Relaxed structures: Sc5Ir3

One point defect at a time was put into Sc5Ir3: Ir vacancy (9-fold site); Ir interstitial; H interstitial. The perfect cell has 32 atoms. Its lattice was held, and the atoms relaxed.

Sc5Ir3 (P-1), relaxed in r2SCAN:
{"group": "P-1", "cell": {"a": 5.859, "b": 7.438, "c": 7.854, "alpha": 84.93, "beta": 68.1, "gamma": 76.3}, "sites": [["Ir", "2i", 0.1572, 0.5, 0.6853], ["Ir", "2i", 0.2504, 0, 0.4992], ["Ir", "2i", 0.4253, 0.8147, 0], ["Sc", "2i", 0.0965, 0.1349, 0.2133], ["Sc", "2i", 0.1576, 0.707, 0.3664], ["Sc", "2i", 0.2478, 0.5085, 0.9999], ["Sc", "2i", 0.3097, 0.1348, 0.7868], ["Sc", "2i", 0.4759, 0.2931, 0.3666]]}

Sc5Ir3 (P-1), relaxed in PBEsol:
{"group": "P-1", "cell": {"a": 5.759, "b": 7.416, "c": 7.792, "alpha": 84.76, "beta": 68.31, "gamma": 75.7}, "sites": [["Ir", "2i", 0.1581, 0.5, 0.6842], ["Ir", "2i", 0.2506, 0, 0.4988], ["Ir", "2i", 0.4206, 0.8168, 0], ["Sc", "2i", 0.0932, 0.1349, 0.2118], ["Sc", "2i", 0.1639, 0.7068, 0.3656], ["Sc", "2i", 0.2476, 0.5079, 0], ["Sc", "2i", 0.3051, 0.135, 0.7881], ["Sc", "2i", 0.4705, 0.2931, 0.3655]]}

A neutral Ir vacancy (9-fold site) in Sc5Ir3 (P-1), 32-atom cell, relaxed in r2SCAN:
31
Lattice="2.9295 -7.287 0.0149 4.0602 0 7.2466 -7.6578 0 7.1871" pbc="T T T"
Sc 1.445 -5.744 0.963
Sc 1.473 -2.861 2.211
Ir 2.162 -5.065 3.602
Ir -0.837 -2.264 3.594
Sc 0.625 -0.017 3.572
Sc 0.581 -7.283 3.686
Sc -3.267 -2.718 5.039
Sc -0.265 -4.564 5.073
Sc 2.597 -2.668 5.148
Ir -0.982 -7.264 5.889
Ir 1.872 -0.029 5.935
Sc -3.236 -5.706 6.146
Sc -0.404 -1.523 6.24
Sc 2.561 -5.719 6.303
Ir -4.725 -3.652 7.196
Ir -1.797 -3.662 7.187
Ir 1.114 -3.623 7.254
Ir 4.057 -3.63 7.289
Sc -0.29 -5.703 8.143
Sc -3.263 -1.581 8.107
Sc 2.607 -1.567 8.238
Ir 0.343 -0.015 8.581
Sc -3.235 -4.479 9.349
Sc -0.389 -2.64 9.325
Sc 2.54 -4.613 9.391
Sc 1.688 -7.278 10.766
Ir 0.117 -5.025 10.807
Ir -2.768 -2.226 10.798
Sc -1.189 -7.277 11.06
Sc -2.204 -4.603 12.322
Sc -2.095 -1.597 13.442

A neutral Ir vacancy (9-fold site) in Sc5Ir3 (P-1), 32-atom cell, relaxed in PBEsol:
31
Lattice="2.8795 -7.2401 -0.0056 3.9407 0 7.1789 -7.5775 0 7.2012" pbc="T T T"
Sc 1.434 -5.706 0.955
Sc 1.464 -2.814 2.186
Sc 0.547 -7.237 3.648
Ir 2.105 -5.014 3.575
Ir -0.849 -2.259 3.582
Sc 0.586 -0.016 3.554
Sc -0.329 -4.548 5.043
Sc -3.274 -2.692 5.038
Sc 2.485 -2.643 5.1
Ir -0.973 -7.222 5.859
Ir 1.824 -0.024 5.908
Sc -3.247 -5.682 6.142
Sc 2.452 -5.694 6.245
Sc -0.462 -1.507 6.208
Ir -4.694 -3.62 7.193
Ir -1.817 -3.646 7.162
Ir 1.045 -3.599 7.204
Ir 3.936 -3.604 7.221
Sc -0.32 -5.685 8.1
Sc -3.238 -1.561 8.096
Sc 2.52 -1.544 8.173
Ir 0.247 -0.008 8.513
Sc 2.458 -4.589 9.318
Sc -3.208 -4.474 9.324
Sc -0.413 -2.619 9.28
Sc 1.576 -7.231 10.699
Ir 0.028 -4.986 10.744
Ir -2.796 -2.228 10.762
Sc -1.26 -7.234 10.984
Sc -2.277 -4.583 12.276
Sc -2.177 -1.57 13.389

A neutral Ir interstitial in Sc5Ir3 (P-1), 32-atom cell, relaxed in r2SCAN:
{"group": "P-1", "cell": {"a": 7.854, "b": 8.307, "c": 10.502, "alpha": 103.92, "beta": 105.7, "gamma": 100.6}, "sites": [["Ir", "1a", 0, 0, 0], ["Ir", "2i", 0.0003, 0.6787, 0.8688], ["Ir", "2i", 0.0012, 0.2022, 0.3962], ["Ir", "2i", 0.3177, 0.8171, 0.3213], ["Ir", "2i", 0.3301, 0.3483, 0.8475], ["Ir", "2i", 0.4948, 0.1222, 0.1275], ["Ir", "2i", 0.4968, 0.3734, 0.38], ["Sc", "2i", 0.0033, 0.1362, 0.6236], ["Sc", "2i", 0.0037, 0.36, 0.8835], ["Sc", "2i", 0.2054, 0.5245, 0.3895], ["Sc", "2i", 0.2188, 0.5921, 0.7221], ["Sc", "2i", 0.2199, 0.0874, 0.2461], ["Sc", "2i", 0.2263, 0.0184, 0.8654], ["Sc", "2i", 0.3534, 0.4, 0.1237], ["Sc", "2i", 0.3607, 0.7674, 0.0572], ["Sc", "2i", 0.3677, 0.2868, 0.5822], ["Sc", "2i", 0.3707, 0.9096, 0.6059]]}

A neutral Ir interstitial in Sc5Ir3 (P-1), 32-atom cell, relaxed in PBEsol:
{"group": "P-1", "cell": {"a": 7.792, "b": 8.189, "c": 10.453, "alpha": 104.78, "beta": 105.57, "gamma": 100.21}, "sites": [["Ir", "1a", 0, 0, 0], ["Ir", "2i", 0.0003, 0.7935, 0.6009], ["Ir", "2i", 0.0011, 0.6773, 0.8659], ["Ir", "2i", 0.3173, 0.8145, 0.3198], ["Ir", "2i", 0.3339, 0.3553, 0.8532], ["Ir", "2i", 0.4923, 0.1211, 0.1274], ["Ir", "2i", 0.4958, 0.3729, 0.3805], ["Sc", "2i", 0.0034, 0.136, 0.6245], ["Sc", "2i", 0.0047, 0.3577, 0.8848], ["Sc", "2i", 0.2028, 0.5274, 0.393], ["Sc", "2i", 0.2183, 0.087, 0.2465], ["Sc", "2i", 0.2195, 0.5902, 0.7197], ["Sc", "2i", 0.2271, 0.0191, 0.8654], ["Sc", "2i", 0.3512, 0.4031, 0.1278], ["Sc", "2i", 0.3604, 0.7629, 0.0536], ["Sc", "2i", 0.3672, 0.2846, 0.5811], ["Sc", "2i", 0.3726, 0.9124, 0.6071]]}

A neutral H interstitial in Sc5Ir3 (P-1), 32-atom cell, relaxed in r2SCAN:
33
Lattice="2.9295 -7.287 0.0149 4.0602 0 7.2466 -7.6578 0 7.1871" pbc="T T T"
Sc 1.525 -5.741 0.967
Sc 1.456 -2.695 2.141
Sc 3.493 -7.28 3.566
Ir 2.014 -4.987 3.611
Ir -0.945 -2.288 3.59
Sc 0.56 -7.274 3.671
Sc -0.357 -4.602 5.103
Sc 2.604 -2.664 5.119
Sc -3.301 -2.632 5.104
Ir -1.05 -7.267 5.885
Ir 4.813 -7.276 5.886
Sc -3.305 -5.697 6.224
Sc -0.362 -1.551 6.233
Sc 2.55 -5.728 6.257
Ir 4.058 -3.657 7.243
Ir -4.738 -3.608 7.212
Ir -1.808 -3.619 7.217
Ir 1.128 -3.63 7.218
H -4.233 -7.269 7.729
Sc -0.34 -5.707 8.213
Sc -3.254 -1.52 8.205
Sc 2.638 -1.547 8.194
Ir -2.627 -7.273 8.521
Ir 3.309 -7.271 8.569
Sc -3.257 -4.561 9.348
Sc 2.608 -4.614 9.342
Sc -0.307 -2.644 9.332
Sc 1.703 -7.263 10.779
Ir 0.238 -4.962 10.835
Ir -2.667 -2.276 10.828
Sc -1.225 -7.268 10.902
Sc -2.138 -4.614 12.334
Sc -2.191 -1.538 13.464

A neutral H interstitial in Sc5Ir3 (P-1), 32-atom cell, relaxed in PBEsol:
33
Lattice="2.8795 -7.2401 -0.0056 3.9407 0 7.1789 -7.5775 0 7.2012" pbc="T T T"
Sc 1.51 -5.713 0.954
Sc 1.455 -2.667 2.118
Sc 3.409 -7.235 3.529
Sc 0.527 -7.226 3.642
Ir 1.96 -4.948 3.58
Ir -0.955 -2.282 3.577
Sc -0.415 -4.575 5.076
Sc -3.309 -2.61 5.096
Sc 2.491 -2.642 5.072
Ir 4.711 -7.231 5.84
Ir -1.044 -7.219 5.878
Sc -3.31 -5.67 6.213
Sc 2.44 -5.7 6.206
Sc -0.424 -1.53 6.202
Ir -4.705 -3.584 7.205
Ir -1.825 -3.6 7.192
Ir 1.06 -3.602 7.173
Ir 3.94 -3.635 7.175
H -4.267 -7.224 7.68
Sc 2.56 -1.524 8.134
Sc -0.362 -5.68 8.172
Sc -3.228 -1.501 8.183
Ir -2.656 -7.226 8.485
Ir 3.163 -7.226 8.484
Sc 2.532 -4.59 9.275
Sc -3.232 -4.542 9.318
Sc -0.335 -2.621 9.287
Sc 1.598 -7.215 10.716
Ir 0.161 -4.922 10.779
Ir -2.695 -2.268 10.791
Sc -1.278 -7.222 10.85
Sc -2.224 -4.59 12.279
Sc -2.261 -1.521 13.404
